Magnetic moments of Cs2MnHgF6 (I4/mmm)

The starting structure is Materials Project mp-1112588.

Method
VASP relaxed the atoms and the lattice in PBE+U, with PBE PAW potentials (F, Mn_pv, Cs_sv, Hg), a 520 eV cutoff, Gaussian smearing of 0.05 eV, U = 3.9 eV on Mn d and 4×4×3 k-points along the computed cell's own vectors. r2SCAN was run once at that geometry, with no U, from the same starting spins. The spins are collinear and spin–orbit coupling is left out, so no moment has an orbital part. An atom's moment is the part within a sphere round it, so the atoms' moments needn't add up to the cell's. In a test, such moments on V to Ni lay typically 0.2 to 0.4 μB from measured ordered moments. In a test, a search of spin orders like the one below ended with antiparallel spins for three in four known antiferromagnets, and with parallel ones for seven in eight ferromagnets.

Computing times, on virtual CPUs of a shared Intel Xeon server
Method | k-points | Work | Runs | Total CPU time
PBE+U (VASP) | 4×4×3 | 1 cell of 20 atoms, relaxed | 7 | 2.7 h
r2SCAN (VASP) | 4×4×3 | 1 cell of 20 atoms, fixed geometry | 1 | 60 min
A total includes any relaxation, mostly from another method's geometry, and further runs for band edges, spin states, other properties or references, whose cells and meshes can differ.

The relaxed crystal lies within 0.1 Å of the higher symmetry Fm-3m. In a test of crystals so near a higher symmetry, about one in twenty had stopped over 1 meV per atom short of its minimum. The PBE+U formation energy is against the pure elements, each relaxed by the same method but with no U on Mn. It includes the fitted corrections of Wang et al. (2021) that the Materials Project uses: −0.462 eV for each F and −1.668 eV for each Mn. In a test on known compounds, such values lay typically 0.05 eV per atom from measured enthalpies, and over 0.18 in one case of ten. It doesn't show whether the crystal is stable against other compounds.

Structure
The crystal is tetragonal (I4/mmm). Its 20-atom cell in POSCAR format:
Cs2MnHgF6
1.0
0 4.5283 4.5283
0 -4.5283 4.5283
9.0392 0 0
F Mn Cs Hg
12 2 4 2
Direct
0.7373 0.7373 0.5
0 0 0.7624
0.2627 0.2627 0.5
0.7373 0.2627 0.5
0.2627 0.7373 0.5
0 0 0.2376
0.2373 0.2373 0
0.5 0.5 0.2624
0.7627 0.7627 0
0.2373 0.7627 0
0.7627 0.2373 0
0.5 0.5 0.7376
0 0 0
0.5 0.5 0.5
0.5 0 0.25
0.5 0 0.75
0 0.5 0.75
0 0.5 0.25
0 0 0.5
0.5 0.5 0

Spin moments in μB, in the same order of atoms:
PBE+U: −0.01 0.00 −0.01 −0.01 −0.01 0.00 0.01 0.00 0.01 0.01 0.01 0.00 4.63 −4.63 0.00 0.00 0.00 0.00 −0.02 0.02
r2SCAN: −0.02 0.01 −0.02 −0.02 −0.02 0.01 0.02 −0.01 0.02 0.02 0.02 −0.01 4.54 −4.54 0.00 0.00 0.00 0.00 −0.02 0.02

Results
Property | Method and value
Net spin moment of the 20-atom cell | PBE+U gives 0.00 μB, r2SCAN gives 0.00 μB
Formation energy | PBE+U gives −2.642 eV/atom
Volume | PBE+U gives 18.54 Å³ per atom

In PBE+U the state given has antiparallel spins that cancel, and a gap at the computed k-points. Its spins started with sizes of 5 μB on Mn. The cell was doubled to hold this order. The crystal was first relaxed from a start with parallel spins, and two other patterns of signs were then tried at that geometry. The lower lay 14 meV per atom of Mn below the first state, so it was relaxed in its turn and is the one given. The first had parallel spins, with a net moment of 10.00 μB for this cell. An order that wasn't tried may lie lower. The relaxation kept the symmetry of the atoms and their starting spins. Any distortions of under 0.02 Å were then averaged out. The crystal started in the space group Fm-3m and ended in I4/mmm. That change may belong to this one state at 0 K, and need not be seen in a sample.